Relaxed structures: MoN

In MoN, a fraction x of the Mo atoms was replaced by Ti. Every composition used one cell of 12 atoms with 6 of these sites, and the atoms and the lattice relaxed.

TiMo5N6 (I4/mmm), relaxed in PBEsol (GPAW):
{"group": "I4/mmm", "cell": {"a": 5.768, "c": 8.116}, "sites": [["Mo", "2a", 0, 0, 0], ["Mo", "8f", 0.25, 0.25, 0.25], ["N", "4d", 0, 0.5, 0.25], ["N", "8h", 0.2488, 0.2488, 0], ["Ti", "2b", 0, 0, 0.5]]}

Ti2MoN3 (P4/mmm), relaxed in r2SCAN (VASP):
{"group": "P4/mmm", "cell": {"a": 4.045, "c": 4.252}, "sites": [["Mo", "1c", 0.5, 0.5, 0], ["N", "1b", 0, 0, 0.5], ["N", "2f", 0, 0.5, 0], ["Ti", "2e", 0, 0.5, 0.5]]}

Ti2MoN3 (P4/mmm), relaxed in PBEsol (GPAW):
{"group": "P4/mmm", "cell": {"a": 4.031, "c": 4.195}, "sites": [["Mo", "1c", 0.5, 0.5, 0], ["N", "1b", 0, 0, 0.5], ["N", "2f", 0, 0.5, 0], ["Ti", "2e", 0, 0.5, 0.5]]}

Ti5MoN6 (I4/mmm), relaxed in PBEsol (GPAW):
{"group": "I4/mmm", "cell": {"a": 5.738, "c": 8.288}, "sites": [["Mo", "2b", 0, 0, 0.5], ["N", "4d", 0, 0.5, 0.25], ["N", "8h", 0.2494, 0.2494, 0], ["Ti", "2a", 0, 0, 0], ["Ti", "8f", 0.25, 0.25, 0.25]]}

TiN (Pm-3m), relaxed in r2SCAN (VASP):
{"group": "Pm-3m", "cell": {"a": 4.116}, "sites": [["N", "3d", 0, 0, 0.5], ["Ti", "3c", 0, 0.5, 0.5]]}

TiN (Pm-3m), relaxed in PBEsol (GPAW):
{"group": "Pm-3m", "cell": {"a": 4.091}, "sites": [["N", "3d", 0, 0, 0.5], ["Ti", "3c", 0, 0.5, 0.5]]}
